Relaxed structures: YPdAl

One point defect at a time was put into YPdAl: Al vacancy; Pd vacancy (next to 3 Al and 6 Y). The perfect cell has 27 atoms. Its lattice was held, and the atoms relaxed.

YPdAl (P31m), relaxed in r2SCAN (VASP):
{"group": "P31m", "cell": {"a": 7.149, "c": 4.04}, "sites": [["Al", "3c", 0, 0.7646, 0.9998], ["Pd", "1a", 0, 0, 0.4999], ["Pd", "2b", "1/3", "2/3", 0.0002], ["Y", "3c", 0, 0.4156, 0.5001]]}

A neutral Al vacancy in YPdAl (P31m), 27-atom cell, relaxed in r2SCAN (VASP):
26
Lattice="-7.1486 0 -4.0401 3.5743 6.1909 -4.0401 3.5743 -6.1909 -4.0401" pbc="T T T"
Y -1.464 -2.553 -10.162
Y 2.942 -0.009 -10.162
Pd -0.035 0.061 -10.211
Y -1.501 2.601 -10.04
Al 0.835 -1.447 -8.174
Al -2.785 -4.607 -8.099
Al -1.656 -0.032 -8.11
Al 5.382 0.109 -8.099
Al 0.856 1.418 -8.11
Pd -3.604 1.784 -8.039
Pd 0.257 4.013 -8.039
Y 2.056 -3.561 -6.067
Y -1.456 -2.567 -6.117
Pd 0.018 -0.031 -6.059
Y 2.951 -0.022 -6.117
Y -1.462 2.531 -6.095
Y -4.234 -0.04 -5.929
Y 2.151 3.647 -5.929
Pd -3.568 2.066 -4.077
Pd -0.006 4.123 -4.077
Pd -0.059 -4.079 -4.029
Pd 3.562 -1.988 -4.029
Al 0.838 -1.451 -3.97
Al -1.661 0.008 -4.004
Al 0.823 1.442 -4.004
Pd -0.035 0.06 -1.93

A neutral Al vacancy in YPdAl (P31m), 27-atom cell, relaxed in PBEsol (VASP):
26
Lattice="-7.0774 0 -4.0167 3.5387 6.1292 -4.0167 3.5387 -6.1292 -4.0167" pbc="T T T"
Y -1.446 -2.524 -10.102
Y 2.909 -0.01 -10.102
Pd -0.032 0.055 -10.123
Y -1.487 2.576 -9.981
Al -2.741 -4.575 -8.051
Al 0.841 -1.456 -8.104
Al -1.664 -0.033 -8.051
Al 5.332 0.086 -8.051
Al 0.861 1.424 -8.051
Pd -3.569 1.808 -7.996
Pd 0.219 3.994 -7.996
Y -1.448 -2.548 -6.066
Y 2.931 -0.02 -6.066
Y -1.456 2.521 -6.064
Y 2.041 -3.536 -6.028
Pd 0.015 -0.027 -6.023
Y -4.184 -0.036 -5.918
Y 2.123 3.606 -5.918
Pd -3.538 2.047 -4.051
Pd -0.004 4.088 -4.051
Pd -0.044 -4.05 -4.008
Pd 3.53 -1.987 -4.008
Al 0.841 -1.457 -3.964
Al -1.668 0.017 -3.992
Al 0.82 1.453 -3.992
Pd -0.028 0.048 -1.943

A neutral Pd vacancy (next to 3 Al and 6 Y) in YPdAl (P31m), 27-atom cell, relaxed in r2SCAN (VASP):
{"group": "R3", "cell": {"a": 12.382, "c": 12.12}, "sites": [["Al", "9b", 0.1505, 0.7503, 0.0012], ["Al", "9b", 0.1557, 0.7468, 0.3321], ["Al", "9b", 0.1598, 0.7471, 0.6668], ["Pd", "3a", 0, 0, 0.0002], ["Pd", "3a", 0, 0, 0.6654], ["Pd", "9b", 0.0005, 0.6689, 0.8334], ["Pd", "9b", 0.0022, 0.3341, 0.0001], ["Y", "9b", 0.0549, 0.1949, 0.8313], ["Y", "9b", 0.0552, 0.1924, 0.169], ["Y", "9b", 0.0558, 0.1942, 0.4999]]}

A neutral Pd vacancy (next to 3 Al and 6 Y) in YPdAl (P31m), 27-atom cell, relaxed in PBEsol (VASP):
{"group": "R3", "cell": {"a": 12.258, "c": 12.05}, "sites": [["Al", "9b", 0.153, 0.7506, 0.6677], ["Al", "9b", 0.1582, 0.7476, 0.9988], ["Al", "9b", 0.1616, 0.7481, 0.3335], ["Pd", "3a", 0, 0, 0.3322], ["Pd", "3a", 0, 0, 0.6667], ["Pd", "9b", 0.0002, 0.6686, 0.5], ["Pd", "9b", 0.002, 0.3342, 0.6667], ["Y", "9b", 0.0549, 0.1949, 0.4982], ["Y", "9b", 0.0552, 0.1924, 0.8357], ["Y", "9b", 0.0555, 0.194, 0.1663]]}
